Relaxed structures: Ru3IrCu2Al6

One point defect at a time was put into Ru3IrCu2Al6: Al vacancy (site 5 of 6); Ru vacancy (site 3 of 3); Cu-on-Ir antisite. The perfect cell has 48 atoms. Its lattice was held, and the atoms relaxed.

A neutral Al vacancy (site 5 of 6) in Ru3IrCu2Al6 (P4mm), 48-atom cell, relaxed in r2SCAN:
{"group": "I4mm", "cell": {"a": 5.994, "c": 35.232}, "sites": [["Al", "2a", 0, 0, 0.0826], ["Al", "2a", 0, 0, 0.1654], ["Al", "2a", 0, 0, 0.2536], ["Al", "2a", 0, 0, 0.3329], ["Al", "2a", 0, 0, 0.4157], ["Al", "2a", 0, 0, 0.4986], ["Al", "2a", 0, 0, 0.5825], ["Al", "2a", 0, 0, 0.6659], ["Al", "2a", 0, 0, 0.7504], ["Al", "2a", 0, 0, 0.918], ["Al", "2a", 0, 0, 0.9983], ["Al", "4b", 0, 0.5, 0.0826], ["Al", "4b", 0, 0.5, 0.1658], ["Al", "4b", 0, 0.5, 0.2528], ["Al", "4b", 0, 0.5, 0.3336], ["Al", "4b", 0, 0.5, 0.4163], ["Al", "4b", 0, 0.5, 0.4983], ["Cu", "8c", 0.23, 0.23, 0.7957], ["Cu", "8c", 0.2397, 0.2397, 0.873], ["Ir", "8c", 0.2482, 0.2482, 0.2113], ["Ru", "8c", 0.2487, 0.2487, 0.455], ["Ru", "8c", 0.2497, 0.2497, 0.6254], ["Ru", "8c", 0.2497, 0.2497, 0.0405]]}

A neutral Al vacancy (site 5 of 6) in Ru3IrCu2Al6 (P4mm), 48-atom cell, relaxed in PBEsol:
{"group": "I4mm", "cell": {"a": 5.985, "c": 35.152}, "sites": [["Al", "2a", 0, 0, 0.0826], ["Al", "2a", 0, 0, 0.1655], ["Al", "2a", 0, 0, 0.254], ["Al", "2a", 0, 0, 0.333], ["Al", "2a", 0, 0, 0.4152], ["Al", "2a", 0, 0, 0.4986], ["Al", "2a", 0, 0, 0.5824], ["Al", "2a", 0, 0, 0.6661], ["Al", "2a", 0, 0, 0.7505], ["Al", "2a", 0, 0, 0.9178], ["Al", "2a", 0, 0, 0.9982], ["Al", "4b", 0, 0.5, 0.0826], ["Al", "4b", 0, 0.5, 0.1659], ["Al", "4b", 0, 0.5, 0.253], ["Al", "4b", 0, 0.5, 0.3337], ["Al", "4b", 0, 0.5, 0.416], ["Al", "4b", 0, 0.5, 0.4983], ["Cu", "8c", 0.2285, 0.2285, 0.7959], ["Cu", "8c", 0.2376, 0.2376, 0.8728], ["Ir", "8c", 0.248, 0.248, 0.2113], ["Ru", "8c", 0.2484, 0.2484, 0.4551], ["Ru", "8c", 0.2496, 0.2496, 0.6253], ["Ru", "8c", 0.2497, 0.2497, 0.0405]]}

A neutral Ru vacancy (site 3 of 3) in Ru3IrCu2Al6 (P4mm), 48-atom cell, relaxed in r2SCAN:
{"group": "I4mm", "cell": {"a": 5.994, "c": 35.232}, "sites": [["Al", "8c", 0.2433, 0.2433, 0.1689], ["Al", "8c", 0.2452, 0.2452, 0.7498], ["Al", "8c", 0.2471, 0.2471, 0.5838], ["Al", "8c", 0.2494, 0.2494, 0.3326], ["Al", "8c", 0.2499, 0.2499, 0.9147], ["Al", "8c", 0.25, 0.25, 0.5006], ["Cu", "2a", 0, 0, 0.0433], ["Cu", "2a", 0, 0, 0.1232], ["Cu", "2a", 0, 0, 0.5419], ["Cu", "2a", 0, 0, 0.6258], ["Cu", "4b", 0, 0.5, 0.0425], ["Cu", "4b", 0, 0.5, 0.1257], ["Ir", "2a", 0, 0, 0.4604], ["Ir", "2a", 0, 0, 0.9608], ["Ir", "4b", 0, 0.5, 0.4605], ["Ru", "2a", 0, 0, 0.2899], ["Ru", "2a", 0, 0, 0.3752], ["Ru", "2a", 0, 0, 0.7052], ["Ru", "2a", 0, 0, 0.7918], ["Ru", "2a", 0, 0, 0.8752], ["Ru", "4b", 0, 0.5, 0.206], ["Ru", "4b", 0, 0.5, 0.29], ["Ru", "4b", 0, 0.5, 0.3752]]}

A neutral Ru vacancy (site 3 of 3) in Ru3IrCu2Al6 (P4mm), 48-atom cell, relaxed in PBEsol:
{"group": "I4mm", "cell": {"a": 5.985, "c": 35.152}, "sites": [["Al", "8c", 0.2424, 0.2424, 0.1689], ["Al", "8c", 0.2468, 0.2468, 0.5839], ["Al", "8c", 0.2475, 0.2475, 0.7494], ["Al", "8c", 0.2494, 0.2494, 0.3325], ["Al", "8c", 0.2498, 0.2498, 0.0008], ["Al", "8c", 0.2499, 0.2499, 0.9149], ["Cu", "2a", 0, 0, 0.0434], ["Cu", "2a", 0, 0, 0.123], ["Cu", "2a", 0, 0, 0.5417], ["Cu", "2a", 0, 0, 0.6261], ["Cu", "4b", 0, 0.5, 0.0425], ["Cu", "4b", 0, 0.5, 0.1258], ["Ir", "2a", 0, 0, 0.4605], ["Ir", "2a", 0, 0, 0.9607], ["Ir", "4b", 0, 0.5, 0.4605], ["Ru", "2a", 0, 0, 0.2903], ["Ru", "2a", 0, 0, 0.3753], ["Ru", "2a", 0, 0, 0.7052], ["Ru", "2a", 0, 0, 0.7915], ["Ru", "2a", 0, 0, 0.875], ["Ru", "4b", 0, 0.5, 0.2061], ["Ru", "4b", 0, 0.5, 0.2899], ["Ru", "4b", 0, 0.5, 0.3751]]}

A neutral Cu-on-Ir antisite in Ru3IrCu2Al6 (P4mm), 48-atom cell, relaxed in r2SCAN:
{"group": "I4mm", "cell": {"a": 5.994, "c": 35.232}, "sites": [["Al", "8c", 0.2469, 0.2469, 0.4148], ["Al", "8c", 0.2471, 0.2471, 0.0007], ["Al", "8c", 0.248, 0.248, 0.5838], ["Al", "8c", 0.2489, 0.2489, 0.8328], ["Al", "8c", 0.2493, 0.2493, 0.2493], ["Al", "8c", 0.2496, 0.2496, 0.6683], ["Cu", "2a", 0, 0, 0.0436], ["Cu", "2a", 0, 0, 0.1244], ["Cu", "2a", 0, 0, 0.542], ["Cu", "2a", 0, 0, 0.6254], ["Cu", "2a", 0, 0, 0.9574], ["Cu", "4b", 0, 0.5, 0.0425], ["Cu", "4b", 0, 0.5, 0.1248], ["Ir", "2a", 0, 0, 0.4609], ["Ir", "4b", 0, 0.5, 0.4611], ["Ru", "2a", 0, 0, 0.2056], ["Ru", "2a", 0, 0, 0.2912], ["Ru", "2a", 0, 0, 0.3749], ["Ru", "2a", 0, 0, 0.7062], ["Ru", "2a", 0, 0, 0.7908], ["Ru", "2a", 0, 0, 0.8766], ["Ru", "4b", 0, 0.5, 0.2059], ["Ru", "4b", 0, 0.5, 0.291], ["Ru", "4b", 0, 0.5, 0.3759]]}

A neutral Cu-on-Ir antisite in Ru3IrCu2Al6 (P4mm), 48-atom cell, relaxed in PBEsol:
{"group": "I4mm", "cell": {"a": 5.985, "c": 35.152}, "sites": [["Al", "8c", 0.2465, 0.2465, 0.0008], ["Al", "8c", 0.2472, 0.2472, 0.4149], ["Al", "8c", 0.2476, 0.2476, 0.5838], ["Al", "8c", 0.2489, 0.2489, 0.8328], ["Al", "8c", 0.2494, 0.2494, 0.2492], ["Al", "8c", 0.2497, 0.2497, 0.6681], ["Cu", "2a", 0, 0, 0.0439], ["Cu", "2a", 0, 0, 0.1244], ["Cu", "2a", 0, 0, 0.5418], ["Cu", "2a", 0, 0, 0.6255], ["Cu", "2a", 0, 0, 0.9572], ["Cu", "4b", 0, 0.5, 0.0424], ["Cu", "4b", 0, 0.5, 0.1248], ["Ir", "2a", 0, 0, 0.461], ["Ir", "4b", 0, 0.5, 0.461], ["Ru", "2a", 0, 0, 0.2057], ["Ru", "2a", 0, 0, 0.2911], ["Ru", "2a", 0, 0, 0.3748], ["Ru", "2a", 0, 0, 0.7062], ["Ru", "2a", 0, 0, 0.7908], ["Ru", "2a", 0, 0, 0.8764], ["Ru", "4b", 0, 0.5, 0.206], ["Ru", "4b", 0, 0.5, 0.291], ["Ru", "4b", 0, 0.5, 0.3759]]}
